Computed properties of U2Zr (P6/mmm)

This crystal was built from U2Ti (P6/mmm) by replacing Ti by Zr.

The geometry is from r2SCAN (our DFT code, 500 eV cutoff) under symmetry constraints. Values from the hybrid HSE06 (our DFT code) and PBEsol (our DFT code) follow a separate relaxation.

Computing times, on virtual CPUs of a shared AMD EPYC server
Method | k-points | One run
r2SCAN (our DFT code) | 9×9×13 | 46 s on 1 CPU
r2SCAN (VASP) | 9×9×13 | not given
PBEsol (our DFT code) | 9×9×13 | 15 s on 1 CPU
SCAN (VASP) | 9×9×13 | not given
OFR2 (VASP) | 9×9×13 | not given
HSE06 (our DFT code) | 7×7×11 | 1.9 min on 4 CPUs
One run is the wall time to compute the 3-atom cell from scratch, at fixed geometry with those k-points, plus any analysis of its bands, orbitals and charges, which differs between methods.

A machine-learned potential finds that this structure, once disturbed, distorts and gains at least 59 meV per atom. Spin-orbit coupling is left out of the properties listed below, though it is strong in a 5f shell. Spin-orbit coupling splits 5f bands by about 1 eV, so the gaps, masses and densities of states of a method without it are rough. HSE06 tends to make a metal's bands too wide and its moments too large, so a GGA is often nearer to measurement. The density of states is a broadened average over interpolated bands, and can be 20% or more from the value at the Fermi level itself.

Property | Method and value
Formation energy (eV/atom) | r2SCAN gives 0.126, HSE06 gives 0.128, PBEsol gives 0.120
Volume per atom (Å³) | r2SCAN gives 20.52, HSE06 gives 20.40, PBEsol gives 19.70
Bulk modulus (GPa) | PBEsol gives 123
Density of states at E_F (states/eV per atom) | r2SCAN gives 1.84, HSE06 gives 0.99, PBEsol gives 2.04
Shear modulus (GPa) | PBEsol gives 83
Debye temperature from elasticity (K) | PBEsol gives 279

It has no band gap in r2SCAN, and the states at the Fermi level are mainly U f. It has none in HSE06 either. The machine-learned potential PET-MAD-S 1.6 disagrees on the shear modulus, giving 27 GPa.

At 0 K, r2SCAN finds no imaginary vibration at the zone centre, though the machine-learned potential PET-MAD-S 1.6 finds it unstable, with imaginary vibration in a supercell of 48 atoms (down to 67i cm⁻¹). In r2SCAN it is unstable against its elements.

Hexagonal, P6/mmm (No. 191), with a = 4.929 Å, c = 2.925 Å
Zr 1a (0, 0, 0)
U 2d (1/3, 2/3, 1/2)